Relaxed structures: In2AlGaSe6

A uniaxial stress strained In2AlGaSe6 along [001]. Positive strain is tensile. Indices refer to the conventional cell of the ordered crystal (P1). The atoms and the rest of the lattice relaxed, so that the only stress is the imposed one.

In2AlGaSe6 (P1), relaxed in HSE06 (VASP):
10
Lattice="-1.3043 -6.0518 -3.2504 -1.2265 6.0708 -3.2782 7.0153 -0.0107 0.02" pbc="T T T"
Se -1.434 -1.003 -5.407
Se 2.08 1.049 -5.449
In 2.248 4.967 -3.266
In 5.705 -4.969 -3.234
Al 2.278 -3.015 -3.059
Ga 5.848 3.014 -3.044
Se 3.504 -1.124 -2.501
Se 0.074 1.116 -2.52
Se -0.031 -2.864 -2.261
Se 3.508 2.869 -2.257

In2AlGaSe6 (P1), +0.75% uniaxial strain along [001], relaxed in HSE06 (VASP):
10
Lattice="-1.3183 -6.0251 -3.2454 -1.2398 6.0441 -3.2731 7.0597 -0.0107 0.0326" pbc="T T T"
Se -1.451 -0.995 -5.394
Se 2.086 1.042 -5.43
In 2.253 4.94 -3.252
In 5.732 -4.942 -3.213
Al 2.286 -3.005 -3.049
Ga 5.878 3.004 -3.026
Se 3.516 -1.117 -2.491
Se 0.066 1.11 -2.516
Se -0.027 -2.846 -2.259
Se 3.533 2.851 -2.25

In2AlGaSe6 (P1), +0.75% uniaxial strain along [001], relaxed in PBEsol (VASP):
10
Lattice="-1.3057 -5.9262 -3.1862 -1.209 5.9511 -3.2327 6.9847 0.0006 0.0147" pbc="T T T"
Se 2.087 1.043 -5.28
Se -1.417 -0.983 -5.216
In 5.676 -4.861 -3.172
In 2.24 4.87 -3.213
Al 2.259 -2.938 -3.023
Ga -1.15 2.959 -3.027
Se 3.481 -1.016 -2.502
Se 0.116 1.043 -2.524
Se -0.061 -2.718 -2.25
Se 3.484 2.729 -2.276

In2AlGaSe6 (P1), +0.75% uniaxial strain along [001], relaxed in r2SCAN (VASP):
10
Lattice="-1.318 -6.0077 -3.239 -1.2337 6.0288 -3.273 7.0593 -0.0073 0.0258" pbc="T T T"
Se -1.441 -1.002 -5.367
Se 2.095 1.056 -5.416
In 2.262 4.934 -3.253
In 5.737 -4.933 -3.213
Al 2.288 -2.984 -3.055
Ga -1.17 2.999 -3.061
Se 3.5 -1.08 -2.499
Se 0.063 1.081 -2.522
Se -0.028 -2.824 -2.26
Se 3.539 2.831 -2.262

In2AlGaSe6 (P1), +1.5% uniaxial strain along [001], relaxed in HSE06 (VASP):
10
Lattice="-1.334 -6.0251 -3.2467 -1.2536 6.0446 -3.2754 7.1123 -0.0101 0.0447" pbc="T T T"
Se -1.47 -0.991 -5.4
Se 2.093 1.039 -5.431
In 5.766 -4.939 -3.2
In 2.262 4.938 -3.244
Al 2.297 -3.01 -3.043
Ga 5.917 3.01 -3.015
Se 3.532 -1.124 -2.483
Se 0.057 1.118 -2.514
Se -0.022 -2.851 -2.26
Se 3.565 2.857 -2.245

In2AlGaSe6 (P1), +1.5% uniaxial strain along [001], relaxed in PBEsol (VASP):
10
Lattice="-1.323 -5.9132 -3.1834 -1.2233 5.9386 -3.2317 7.0367 0.002 0.029" pbc="T T T"
Se 2.094 1.039 -5.27
Se -1.438 -0.977 -5.211
In 5.708 -4.846 -3.152
In 2.248 4.857 -3.201
Al 2.269 -2.935 -3.013
Ga -1.163 2.958 -3.025
Se 3.493 -1.015 -2.492
Se 0.107 1.045 -2.521
Se 3.515 2.725 -2.27
Se -0.058 -2.712 -2.249

In2AlGaSe6 (P1), +1.5% uniaxial strain along [001], relaxed in r2SCAN (VASP):
10
Lattice="-1.334 -5.9944 -3.2373 -1.249 6.0153 -3.2709 7.1119 -0.0073 0.0398" pbc="T T T"
Se -1.462 -0.998 -5.363
Se 2.101 1.05 -5.405
In 5.77 -4.919 -3.193
In 2.269 4.919 -3.239
Ga -1.184 2.996 -3.061
Al 2.299 -2.981 -3.046
Se 3.515 -1.08 -2.488
Se 0.052 1.082 -2.519
Se -0.024 -2.818 -2.261
Se 3.57 2.824 -2.255

In2AlGaSe6 (P1), +2.25% uniaxial strain along [001], relaxed in HSE06 (VASP):
10
Lattice="-1.3492 -6.0153 -3.2453 -1.2679 6.0348 -3.2739 7.1649 -0.0099 0.057" pbc="T T T"
Se -1.489 -0.987 -5.398
Se 2.102 1.034 -5.423
In 5.8 -4.929 -3.182
In 2.271 4.928 -3.232
Al 2.309 -3.009 -3.035
Ga 5.956 3.01 -3.001
Se 3.546 -1.125 -2.473
Se 0.046 1.12 -2.511
Se -0.017 -2.849 -2.26
Se 3.597 2.854 -2.239

In2AlGaSe6 (P1), +2.25% uniaxial strain along [001], relaxed in PBEsol (VASP):
10
Lattice="-1.3395 -5.901 -3.1805 -1.2375 5.9268 -3.2298 7.0887 0.003 0.0425" pbc="T T T"
Se 2.101 1.035 -5.26
Se -1.458 -0.972 -5.205
In 2.256 4.845 -3.188
In 5.741 -4.832 -3.132
Al 2.279 -2.933 -3.004
Ga -1.177 2.957 -3.023
Se 3.506 -1.015 -2.481
Se 0.097 1.046 -2.518
Se 3.547 2.721 -2.263
Se -0.054 -2.708 -2.249

In2AlGaSe6 (P1), +2.25% uniaxial strain along [001], relaxed in r2SCAN (VASP):
10
Lattice="-1.3496 -5.9817 -3.2352 -1.2641 6.0027 -3.2685 7.1645 -0.0074 0.0533" pbc="T T T"
Se -1.483 -0.993 -5.359
Se 2.108 1.045 -5.393
In 5.803 -4.906 -3.173
In 2.277 4.906 -3.225
Ga -1.199 2.993 -3.06
Al 2.311 -2.979 -3.038
Se 3.529 -1.08 -2.477
Se 0.042 1.082 -2.516
Se -0.019 -2.812 -2.262
Se 3.602 2.819 -2.248

In2AlGaSe6 (P1), +2.25% uniaxial strain along [001], other dimensions held, relaxed in HSE06 (VASP):
10
Lattice="-1.331 -6.0444 -3.2484 -1.2519 6.0632 -3.2753 7.1648 -0.0114 0.0189" pbc="T T T"
Se 2.134 1.038 -5.455
Se -1.455 -0.992 -5.412
In 2.284 4.954 -3.253
In 5.814 -4.957 -3.223
Al 2.326 -3.029 -3.057
Ga 5.971 3.026 -3.041
Se 3.557 -1.141 -2.494
Se 0.054 1.132 -2.512
Se -0.002 -2.874 -2.267
Se 3.611 2.877 -2.264

In2AlGaSe6 (P1), +2.25% uniaxial strain along [001], other dimensions held, relaxed in PBEsol (VASP):
10
Lattice="-1.318 -5.9401 -3.1882 -1.2208 5.9648 -3.2339 7.0887 -0.0001 0.0003" pbc="T T T"
Se 2.137 1.039 -5.302
Se -1.42 -0.98 -5.23
In 5.758 -4.872 -3.183
In 2.271 4.88 -3.214
Al 2.299 -2.958 -3.029
Ga -1.162 2.979 -3.028
Se 3.52 -1.035 -2.505
Se 0.105 1.062 -2.521
Se -0.036 -2.742 -2.259
Se 3.561 2.752 -2.29

In2AlGaSe6 (P1), +2.25% uniaxial strain along [001], other dimensions held, relaxed in r2SCAN (VASP):
10
Lattice="-1.3289 -6.0217 -3.2429 -1.2478 6.0416 -3.2728 7.1644 -0.0102 0.0123" pbc="T T T"
Se -1.447 -1.001 -5.384
Se 2.143 1.049 -5.436
In 2.291 4.941 -3.251
In 5.82 -4.945 -3.223
Al 2.331 -3.004 -3.063
Ga -1.184 3.016 -3.064
Se 3.544 -1.101 -2.501
Se 0.049 1.099 -2.518
Se -0.001 -2.847 -2.271
Se 3.614 2.851 -2.274
